CsRb3P2F10 (Pmm2)

CsRb3P2F10 was built from Cs2PCl5 (I4mm) by replacing 75% of the Cs by Rb in an ordered pattern, then replacing Cl by F.

How was it computed?
Structure relaxed by r2SCAN in our DFT code. Relaxed separately: the hybrid HSE06 (our DFT code), PBEsol (our DFT code) and the machine-learned potential PET-MAD-S 1.6.

Computing times, on virtual CPUs of a shared AMD EPYC server
Method | k-points | One run
r2SCAN (our DFT code) | 4×4×4 | 81 s on 1 CPU
PBEsol (our DFT code) | 4×4×4 | 48 s on 1 CPU
r2SCAN+D4 (our DFT code) | 4×4×4 | 55 s on 1 CPU
HSE06 (our DFT code) | 3×3×3 | 60 s on 2 CPUs
DD-PBE0 (VASP) | 3×3×2 | not given
PET-MAD-S 1.6 | n/a | under 1 s on 1 CPU
One run is the wall time to compute the 16-atom cell from scratch, at fixed geometry with those k-points, plus any analysis of its bands, orbitals and charges, which differs between methods. One run of DD-PBE0 (VASP) leaves out the run for its permittivity. Semilocal runs correct the energies, forces and stresses of HSE06 (our DFT code) for a coarse k-mesh, and a single run's time leaves them out.

The formation energy's elemental references include orthorhombic P. The HSE06 k-mesh is coarse, which can put its gap about 0.05 eV off.

Where are the atoms?
The crystal is orthorhombic, Pmm2 (No. 25), with a = 6.180 Å, b = 6.247 Å, c = 8.067 Å. Its sites are P 1a (0, 0, 0.727), 1d (1/2, 1/2, 0.246); F 1a (0, 0, 0.932), 1d (1/2, 1/2, 0.449), 4i (0.210, 0.205, 0.753), 4i (0.293, 0.292, 0.271); Cs 1b (0, 1/2, 0.008); Rb 1c (1/2, 0, 0.507), 1c (1/2, 0, 0.008), 1b (0, 1/2, 0.510). P has 5 F at 1.64 to 1.84 Å.

What does the calculation predict?
Property | r2SCAN | HSE06 | PBEsol | PET-MAD-S 1.6
Band gap (eV) | 4.99 | 5.70 | 4.53 | n/a
Formation energy (eV/atom) | −2.691 | −2.583 | −2.548 | −2.704
Volume per atom (Å³) | 19.47 | 20.35 | 19.47 | 19.27
Mean static permittivity | n/a | n/a | 8.1 | n/a
Bulk modulus (GPa) | 20 | 17 | 18 | 22
Harmonic-mean electron mass (m_e) | n/a | n/a | 2.090 | n/a
Long-wavelength refractive index | n/a | n/a | 1.49 | n/a

In r2SCAN the valence edge is mainly F p and P s. The hybrid DD-PBE0 in the program VASP disagrees on the band gap, giving 8.57 eV.

What is known of its stability?
At 0 K, PBEsol finds no imaginary vibration at the zone centre.